Monoclinic Pt3Ni3Ge2Si from first principles

The starting structure is that of Pt2Ge (P-62m), with 1/3 of the Ge replaced by Si and 1/2 of the Pt replaced by Ni in one ordered arrangement.

Method
The geometry is from PBEsol (Quantum ESPRESSO, 45 Ry cutoff) under symmetry constraints. Values from the machine-learned potential PET-OMat-S follow a separate relaxation.

Computing times, on virtual CPUs of a shared server
Method | k-points | One run
PBEsol (Quantum ESPRESSO) | 6×9×5 | 3.2 min on 8 CPUs
r2SCAN (VASP) | 6×9×5 | not given
PET-OMat-S | n/a | under 1 s on 1 CPU
One run is the wall time to compute the 9-atom cell from scratch, at fixed geometry with those k-points, plus any analysis of its bands, orbitals and charges, which differs between methods.

The density of states is a broadened average over interpolated bands, and can be 20% or more from the value at the Fermi level itself. The properties listed below are for a state with no moment on Ni.

Properties
Formation energy (eV/atom): PBEsol gives −0.457, PET-OMat-S gives −0.421
Volume per atom (Å³): PBEsol gives 13.26, PET-OMat-S gives 13.80
Bulk modulus (GPa): PET-OMat-S gives 174
Density of states at E_F (states/eV per atom): PBEsol gives 0.26

It has no band gap in PBEsol, and the states at the Fermi level are mainly Ni d and Pt d.

Stability
At 0 K, PET-OMat-S finds no imaginary vibration in a supercell of 72 atoms.

Structure
The crystal is monoclinic (Pm). Its primitive cell in POSCAR format:
Pt3Ni3Ge2Si
1.0
6.2393 0 0.0031
0 3.4726 0
-3.0795 0 5.5069
Si Ni Ge Pt
1 3 2 3
Direct
0.6756 0 0.3413
0.6312 0.5 0.5908
0.9939 0 0.7354
0.7378 0 0.0011
0.3431 0 0.6833
0.9787 0.5 0.9801
0.404 0.5 0.0039
0.9642 0.5 0.388
0.2714 0 0.2761